Computed properties of MgZn2SSe2 (P-3m1)

MgZn2SSe2 was derived from MgPb2SSe2 (P-3m1; itself made from PbSe by substitution) by replacing Pb by Zn.

How was it computed?
We optimised the atoms and lattice with plane-wave PBE in VASP, keeping the symmetry. We then ran the hybrid r2SCANh (VASP) on the result. For comparison we relaxed it with the machine-learned potential PET-OMat-S and r2SCAN (VASP).

Computing times, on virtual CPUs of a shared server
Method | k-points | One run
PBE (VASP) | 8×8×3 | 27 s on 1 CPU
r2SCAN (VASP) | 8×8×3 | 2.8 min on 1 CPU
r2SCANh (VASP) | 4×4×2 | 3.5 min on 2 CPUs
PET-OMat-S | n/a | under 1 s on 1 CPU
One run is the wall time to compute the 6-atom cell from scratch, at fixed geometry with those k-points, plus any analysis of its bands, orbitals and charges, which differs between methods.

A machine-learned potential finds that this structure, once disturbed, distorts and gains at least 91 meV per atom. The formation energy's elemental references include the S8 molecule.

Where are the atoms?
The crystal is trigonal (P-3m1). Its primitive cell in extended XYZ format, in Å:
6
Lattice="1.8839 -3.263 0 1.8839 3.263 0 0 0 9.2425" pbc="T T T"
Mg 0 0 4.621
S 0 0 0
Se 1.884 1.088 2.98
Se 1.884 -1.088 6.263
Zn 1.884 1.088 7.805
Zn 1.884 -1.088 1.437

Mg has 6 Se at 2.73 Å; Zn has 3 S at 2.61 and 3 Se at 2.67 Å.

What does the calculation predict?
Property | PBE | r2SCANh | PET-OMat-S | r2SCAN
Band gap (eV) | 0.00 | 0.98 | n/a | 0.45
Formation energy (eV/atom) | −0.677 | n/a | −0.682 | n/a
Volume per atom (Å³) | 18.94 | n/a | 19.01 | 18.44
Bulk modulus (GPa) | 71 | n/a | 64 | n/a
Shear modulus (GPa) | 36 | n/a | 34 | n/a
Debye temperature from elasticity (K) | 334 | n/a | 325 | n/a

It has no band gap in PBE.

What is known of its stability?
At 0 K, PBE finds it unstable, with imaginary vibration at the zone centre (down to 108i cm⁻¹).